Relaxed structures: SrLa2InN

One point defect at a time was put into SrLa2InN: N vacancy; Sr vacancy; La-on-Sr antisite. The perfect cell has 30 atoms. Its lattice was held, and the atoms relaxed.

SrLa2InN (P4/mmm), relaxed in PBEsol:
{"group": "P4/mmm", "cell": {"a": 5.062, "c": 5.191}, "sites": [["In", "1c", 0.5, 0.5, 0], ["La", "2e", 0, 0.5, 0.5], ["N", "1b", 0, 0, 0.5], ["Sr", "1a", 0, 0, 0]]}

SrLa2InN (P4/mmm), relaxed in r2SCAN+D3(BJ)-ATM:
{"group": "P4/mmm", "cell": {"a": 5.119, "c": 5.229}, "sites": [["In", "1c", 0.5, 0.5, 0], ["La", "2e", 0, 0.5, 0.5], ["N", "1b", 0, 0, 0.5], ["Sr", "1a", 0, 0, 0]]}

A neutral N vacancy in SrLa2InN (P4/mmm), 30-atom cell, relaxed in r2SCAN:
{"group": "C2/m", "cell": {"a": 14.694, "b": 10.275, "c": 11.694, "beta": 109.57}, "sites": [["In", "4e", 0.25, 0.25, 0], ["In", "8j", 0.0847, 0.2504, 0.3321], ["La", "2c", 0, 0, 0.5], ["La", "2d", 0, 0.5, 0.5], ["La", "4g", 0, 0.2308, 0], ["La", "4i", 0.1745, 0, 0.17], ["La", "4i", 0.1804, 0.5, 0.1793], ["La", "8j", 0.1628, 0.2532, 0.6627], ["N", "2a", 0, 0, 0], ["N", "4i", 0.1655, 0.5, 0.6689], ["N", "4i", 0.1683, 0, 0.6685], ["Sr", "4i", 0.0803, 0, 0.829], ["Sr", "4i", 0.081, 0.5, 0.8318], ["Sr", "4i", 0.2488, 0, 0.4977]]}

A neutral N vacancy in SrLa2InN (P4/mmm), 30-atom cell, relaxed in PBEsol:
{"group": "C2/m", "cell": {"a": 14.5, "b": 10.124, "c": 11.549, "beta": 109.72}, "sites": [["In", "4e", 0.25, 0.25, 0], ["In", "8j", 0.0849, 0.2506, 0.3316], ["La", "2c", 0, 0, 0.5], ["La", "2d", 0, 0.5, 0.5], ["La", "4g", 0, 0.2313, 0], ["La", "4i", 0.1735, 0, 0.169], ["La", "4i", 0.1798, 0.5, 0.1788], ["La", "8j", 0.1632, 0.2533, 0.6632], ["N", "2a", 0, 0, 0], ["N", "4i", 0.1648, 0.5, 0.669], ["N", "4i", 0.1686, 0, 0.6686], ["Sr", "4i", 0.0805, 0, 0.8293], ["Sr", "4i", 0.0814, 0.5, 0.8316], ["Sr", "4i", 0.2488, 0, 0.4974]]}

A neutral N vacancy in SrLa2InN (P4/mmm), 30-atom cell, relaxed in r2SCAN+D3(BJ)-ATM:
{"group": "C2/m", "cell": {"a": 14.635, "b": 10.237, "c": 11.643, "beta": 109.53}, "sites": [["In", "4e", 0.25, 0.25, 0], ["In", "8j", 0.0847, 0.2505, 0.3321], ["La", "2c", 0, 0, 0.5], ["La", "2d", 0, 0.5, 0.5], ["La", "4g", 0, 0.2316, 0], ["La", "4i", 0.174, 0, 0.1696], ["La", "4i", 0.1797, 0.5, 0.1788], ["La", "8j", 0.163, 0.2531, 0.6629], ["N", "2a", 0, 0, 0], ["N", "4i", 0.1654, 0.5, 0.6689], ["N", "4i", 0.1684, 0, 0.6685], ["Sr", "4i", 0.0804, 0, 0.8292], ["Sr", "4i", 0.081, 0.5, 0.8321], ["Sr", "4i", 0.2487, 0, 0.4976]]}

A neutral Sr vacancy in SrLa2InN (P4/mmm), 30-atom cell, relaxed in r2SCAN:
{"group": "C2/m", "cell": {"a": 14.694, "b": 10.275, "c": 11.694, "beta": 109.57}, "sites": [["In", "4h", 0, 0.2604, 0.5], ["In", "8j", 0.1764, 0.2607, 0.1676], ["La", "4f", 0.25, 0.25, 0.5], ["La", "4i", 0.0865, 0, 0.2865], ["La", "4i", 0.0916, 0.5, 0.3336], ["La", "4i", 0.2215, 0, 0.9888], ["La", "8j", 0.0852, 0.2589, 0.8386], ["N", "4i", 0.0707, 0.5, 0.8232], ["N", "4i", 0.0803, 0, 0.8219], ["N", "4i", 0.2488, 0, 0.4947], ["Sr", "2b", 0, 0.5, 0], ["Sr", "4i", 0.1462, 0, 0.643], ["Sr", "4i", 0.1604, 0.5, 0.6642]]}

A neutral Sr vacancy in SrLa2InN (P4/mmm), 30-atom cell, relaxed in PBEsol:
{"group": "C2/m", "cell": {"a": 14.5, "b": 10.124, "c": 11.549, "beta": 109.72}, "sites": [["In", "4h", 0, 0.2578, 0.5], ["In", "8j", 0.1753, 0.2601, 0.1693], ["La", "4f", 0.25, 0.25, 0.5], ["La", "4i", 0.086, 0.5, 0.3322], ["La", "4i", 0.0886, 0, 0.2987], ["La", "4i", 0.2358, 0, 0.9996], ["La", "8j", 0.0804, 0.2466, 0.8441], ["N", "4i", 0.0781, 0.5, 0.8308], ["N", "4i", 0.0846, 0, 0.8248], ["N", "4i", 0.2457, 0, 0.4911], ["Sr", "2b", 0, 0.5, 0], ["Sr", "4i", 0.1517, 0, 0.6493], ["Sr", "4i", 0.1601, 0.5, 0.6663]]}

A neutral Sr vacancy in SrLa2InN (P4/mmm), 30-atom cell, relaxed in r2SCAN+D3(BJ)-ATM:
{"group": "C2/m", "cell": {"a": 14.635, "b": 10.237, "c": 11.643, "beta": 109.53}, "sites": [["In", "4h", 0, 0.2597, 0.5], ["In", "8j", 0.1763, 0.2607, 0.1679], ["La", "4f", 0.25, 0.25, 0.5], ["La", "4i", 0.0872, 0, 0.2889], ["La", "4i", 0.0905, 0.5, 0.3332], ["La", "4i", 0.224, 0, 0.9909], ["La", "8j", 0.0842, 0.2562, 0.8399], ["N", "4i", 0.0715, 0.5, 0.8241], ["N", "4i", 0.0809, 0, 0.8228], ["N", "4i", 0.2477, 0, 0.4936], ["Sr", "2b", 0, 0.5, 0], ["Sr", "4i", 0.147, 0, 0.6441], ["Sr", "4i", 0.1603, 0.5, 0.6647]]}

A neutral La-on-Sr antisite in SrLa2InN (P4/mmm), 30-atom cell, relaxed in r2SCAN:
{"group": "C2/m", "cell": {"a": 14.694, "b": 10.275, "c": 11.694, "beta": 109.57}, "sites": [["In", "4h", 0, 0.2491, 0.5], ["In", "8j", 0.1655, 0.2483, 0.1654], ["La", "2a", 0, 0, 0], ["La", "4f", 0.25, 0.25, 0.5], ["La", "4i", 0.0841, 0.5, 0.3341], ["La", "4i", 0.0845, 0, 0.3367], ["La", "4i", 0.2489, 0.5, 0.9986], ["La", "8j", 0.0828, 0.2522, 0.8324], ["N", "4i", 0.0798, 0, 0.8412], ["N", "4i", 0.0838, 0.5, 0.8337], ["N", "4i", 0.2497, 0, 0.5012], ["Sr", "2b", 0, 0.5, 0], ["Sr", "4i", 0.167, 0.5, 0.6663], ["Sr", "4i", 0.1673, 0, 0.6695]]}

A neutral La-on-Sr antisite in SrLa2InN (P4/mmm), 30-atom cell, relaxed in PBEsol:
{"group": "C2/m", "cell": {"a": 14.5, "b": 10.124, "c": 11.549, "beta": 109.72}, "sites": [["In", "4h", 0, 0.2492, 0.5], ["In", "8j", 0.1653, 0.248, 0.1652], ["La", "2a", 0, 0, 0], ["La", "4f", 0.25, 0.25, 0.5], ["La", "4i", 0.0838, 0.5, 0.3339], ["La", "4i", 0.0842, 0, 0.3358], ["La", "4i", 0.2493, 0.5, 0.9987], ["La", "8j", 0.0828, 0.2518, 0.8328], ["N", "4i", 0.0798, 0, 0.841], ["N", "4i", 0.0835, 0.5, 0.8335], ["N", "4i", 0.2497, 0, 0.5012], ["Sr", "2b", 0, 0.5, 0], ["Sr", "4i", 0.1672, 0.5, 0.6666], ["Sr", "4i", 0.1673, 0, 0.6695]]}

A neutral La-on-Sr antisite in SrLa2InN (P4/mmm), 30-atom cell, relaxed in r2SCAN+D3(BJ)-ATM:
{"group": "C2/m", "cell": {"a": 14.635, "b": 10.237, "c": 11.643, "beta": 109.53}, "sites": [["In", "4h", 0, 0.2492, 0.5], ["In", "8j", 0.1655, 0.2483, 0.1654], ["La", "2a", 0, 0, 0], ["La", "4f", 0.25, 0.25, 0.5], ["La", "4i", 0.084, 0.5, 0.3341], ["La", "4i", 0.0843, 0, 0.3367], ["La", "4i", 0.2489, 0.5, 0.9988], ["La", "8j", 0.0828, 0.2521, 0.8322], ["N", "4i", 0.0799, 0, 0.8409], ["N", "4i", 0.0838, 0.5, 0.8336], ["N", "4i", 0.2497, 0, 0.5012], ["Sr", "2b", 0, 0.5, 0], ["Sr", "4i", 0.1671, 0.5, 0.6663], ["Sr", "4i", 0.1673, 0, 0.6695]]}
